Relaxed structures: CdZnS2

One point defect at a time was put into CdZnS2: Zn vacancy (site 2 of 2); S interstitial. The perfect cell has 32 atoms. Its lattice was held, and the atoms relaxed.

A neutral Zn vacancy (site 2 of 2) in CdZnS2 (P3m1), 32-atom cell, spin-polarized, relaxed in PBEsol (GPAW):
{"group": "P3m1", "cell": {"a": 7.864, "c": 13.036}, "sites": [["Cd", "1a", 0, 0, 0.996], ["Cd", "1c", "2/3", "1/3", 0.2652], ["Cd", "3d", 0.1671, 0.3343, 0.2675], ["Cd", "3d", 0.5004, 0.0009, 0.9938], ["S", "1a", 0, 0, 0.187], ["S", "1a", 0, 0, 0.6818], ["S", "1b", "1/3", "2/3", 0.9178], ["S", "1c", "2/3", "1/3", 0.4567], ["S", "3d", 0.0003, 0.5001, 0.1852], ["S", "3d", 0.1703, 0.3405, 0.4561], ["S", "3d", 0.3319, 0.1659, 0.9166], ["S", "3d", 0.5004, 0.0008, 0.6869], ["Zn", "1b", "1/3", "2/3", 0.7382], ["Zn", "3d", 0.0061, 0.503, 0.5072], ["Zn", "3d", 0.3265, 0.1632, 0.7362]]}

A neutral S interstitial in CdZnS2 (P3m1), 32-atom cell, relaxed in PBEsol (GPAW):
33
Lattice="7.8643 0 0 -3.9322 6.8107 0 0 0 13.0356" pbc="T T T"
Cd -1.886 5.702 0.022
Cd 2.031 5.667 0.039
S 4.451 2.571 2.264
S 0.172 2.253 2.415
S 2.077 5.665 2.527
S -1.725 5.78 2.495
Cd 2.439 1.374 2.92
Cd 6.088 1.13 3.505
Cd 0.139 4.467 3.535
Cd 4.135 4.727 3.544
S 2.305 2.233 5.312
S 1.089 0.564 5.663
S 5.704 1.041 5.981
S -0.057 4.439 6.038
S 3.949 4.605 6.037
Zn 1.91 5.594 6.704
Zn -0.255 2.143 6.761
Zn 4.02 2.368 6.772
Zn -1.911 5.594 6.767
S 0.026 2.247 9.028
S 3.956 2.276 9.046
S -1.917 5.707 9.049
S 1.995 5.672 9.018
Zn -1.913 3.431 9.677
Zn 1.982 3.42 9.717
Zn -3.906 6.794 9.738
Zn 0.058 6.807 9.747
S 4.021 0.017 12.05
S 1.997 3.417 12.022
S -1.844 3.492 11.954
S -3.874 6.789 12.048
Cd 4.048 2.342 12.855
Cd 0.017 2.266 12.988
